Relaxed structures: CoCuInSb

Biaxial strain was applied to CoCuInSb in the (001) plane. Positive strain is tensile. Indices refer to the conventional cell of the ordered crystal (Pmn21). On the hexagonal axes of the simpler crystal in which Co and Cu aren't told apart, (001) is of the type {10-10}. The atoms and the rest of the lattice relaxed, so that the only stress is the imposed one.

CoCuInSb (Pmn21), -1.2% biaxial strain in the (001) plane, relaxed in PBE:
{"group": "Pmn2_1", "cell": {"a": 3.94, "b": 5.04, "c": 7.207}, "sites": [["Co", "2a", 0, 0.2732, 0.7481], ["Cu", "2a", 0, 0.765, 0.7515], ["In", "2a", 0, 0.9871, 0.4233], ["Sb", "2a", 0, 0.5118, 0.0771]]}

CoCuInSb (Pmn21), +1.2% biaxial strain in the (001) plane, relaxed in PBE:
{"group": "Pmn2_1", "cell": {"a": 4.036, "b": 5.162, "c": 7.046}, "sites": [["Co", "2a", 0, 0.274, 0.7483], ["Cu", "2a", 0, 0.7634, 0.7521], ["In", "2a", 0, 0.988, 0.4179], ["Sb", "2a", 0, 0.511, 0.0817]]}

CoCuInSb (Pmn21), +2.4% biaxial strain in the (001) plane, relaxed in PBE:
{"group": "Pmn2_1", "cell": {"a": 4.084, "b": 5.224, "c": 6.966}, "sites": [["Co", "2a", 0, 0.2744, 0.7486], ["Cu", "2a", 0, 0.7625, 0.7523], ["In", "2a", 0, 0.9886, 0.415], ["Sb", "2a", 0, 0.5109, 0.084]]}

CoCuInSb (Pmn21), +2.4% biaxial strain in the (001) plane, other dimensions held, relaxed in PBE:
{"group": "Pmn2_1", "cell": {"a": 4.084, "b": 5.224, "c": 7.126}, "sites": [["Co", "2a", 0, 0.2758, 0.7483], ["Cu", "2a", 0, 0.764, 0.7523], ["In", "2a", 0, 0.987, 0.4178], ["Sb", "2a", 0, 0.5124, 0.0817]]}
